Relaxed structures: TiRu3Al2

One point defect at a time was put into TiRu3Al2: Ru-on-Al antisite; Ru vacancy (next to 8 Al). The perfect cell has 24 atoms. Its lattice was held, and the atoms relaxed.

TiRu3Al2 (P4/mmm), relaxed in r2SCAN+D3(BJ)+SOC:
{"group": "P4/mmm", "cell": {"a": 3.011, "c": 8.915}, "sites": [["Al", "2g", 0, 0, 0.3369], ["Ru", "1d", 0.5, 0.5, 0.5], ["Ru", "2h", 0.5, 0.5, 0.1689], ["Ti", "1a", 0, 0, 0]]}

A neutral Ru-on-Al antisite in TiRu3Al2 (P4/mmm), 24-atom cell, relaxed in r2SCAN:
{"group": "I4mm", "cell": {"a": 6.051, "c": 17.911}, "sites": [["Al", "2a", 0, 0, 0.3314], ["Al", "2a", 0, 0, 0.6678], ["Al", "2a", 0, 0, 0.8338], ["Al", "4b", 0, 0.5, 0.1679], ["Al", "4b", 0, 0.5, 0.332], ["Ru", "2a", 0, 0, 0.1704], ["Ru", "8c", 0.2488, 0.2488, 0.7501], ["Ru", "8c", 0.2492, 0.2492, 0.584], ["Ru", "8c", 0.25, 0.25, 0.4157], ["Ti", "2a", 0, 0, 0.4985], ["Ti", "2a", 0, 0, 0.9998], ["Ti", "4b", 0, 0.5, 0.4994]]}

A neutral Ru-on-Al antisite in TiRu3Al2 (P4/mmm), 24-atom cell, relaxed in PBEsol:
{"group": "I4mm", "cell": {"a": 6.028, "c": 17.851}, "sites": [["Al", "2a", 0, 0, 0.3313], ["Al", "2a", 0, 0, 0.6677], ["Al", "2a", 0, 0, 0.834], ["Al", "4b", 0, 0.5, 0.1678], ["Al", "4b", 0, 0.5, 0.3322], ["Ru", "2a", 0, 0, 0.1696], ["Ru", "8c", 0.2489, 0.2489, 0.7501], ["Ru", "8c", 0.249, 0.249, 0.5838], ["Ru", "8c", 0.2498, 0.2498, 0.4161], ["Ti", "2a", 0, 0, 0], ["Ti", "2a", 0, 0, 0.4984], ["Ti", "4b", 0, 0.5, 0.4994]]}

A neutral Ru-on-Al antisite in TiRu3Al2 (P4/mmm), 24-atom cell, relaxed in r2SCAN+D3(BJ)+SOC:
{"group": "I4mm", "cell": {"a": 6.023, "c": 17.83}, "sites": [["Al", "2a", 0, 0, 0.3313], ["Al", "2a", 0, 0, 0.6678], ["Al", "2a", 0, 0, 0.8338], ["Al", "4b", 0, 0.5, 0.1681], ["Al", "4b", 0, 0.5, 0.332], ["Ru", "2a", 0, 0, 0.1702], ["Ru", "8c", 0.2487, 0.2487, 0.7502], ["Ru", "8c", 0.249, 0.249, 0.584], ["Ru", "8c", 0.2499, 0.2499, 0.4157], ["Ti", "2a", 0, 0, 0.4985], ["Ti", "2a", 0, 0, 0.9998], ["Ti", "4b", 0, 0.5, 0.4994]]}

A neutral Ru vacancy (next to 8 Al) in TiRu3Al2 (P4/mmm), 24-atom cell, relaxed in r2SCAN:
{"group": "I4/mmm", "cell": {"a": 6.051, "c": 17.911}, "sites": [["Al", "16m", 0.2464, 0.2464, 0.0817], ["Ru", "2a", 0, 0, 0], ["Ru", "4c", 0, 0.5, 0], ["Ru", "4e", 0, 0, 0.1676], ["Ru", "4e", 0, 0, 0.3367], ["Ru", "8g", 0, 0.5, 0.1646], ["Ti", "8f", 0.25, 0.25, 0.25]]}

A neutral Ru vacancy (next to 8 Al) in TiRu3Al2 (P4/mmm), 24-atom cell, relaxed in PBEsol:
{"group": "I4/mmm", "cell": {"a": 6.028, "c": 17.851}, "sites": [["Al", "16m", 0.2489, 0.2489, 0.0816], ["Ru", "2a", 0, 0, 0], ["Ru", "4c", 0, 0.5, 0], ["Ru", "4e", 0, 0, 0.1672], ["Ru", "4e", 0, 0, 0.3356], ["Ru", "8g", 0, 0.5, 0.1648], ["Ti", "8f", 0.25, 0.25, 0.25]]}

A neutral Ru vacancy (next to 8 Al) in TiRu3Al2 (P4/mmm), 24-atom cell, relaxed in r2SCAN+D3(BJ)+SOC:
{"group": "I4/mmm", "cell": {"a": 6.023, "c": 17.83}, "sites": [["Al", "16m", 0.2473, 0.2473, 0.0815], ["Ru", "2a", 0, 0, 0], ["Ru", "4c", 0, 0.5, 0], ["Ru", "4e", 0, 0, 0.1674], ["Ru", "4e", 0, 0, 0.3368], ["Ru", "8g", 0, 0.5, 0.1645], ["Ti", "8f", 0.25, 0.25, 0.25]]}
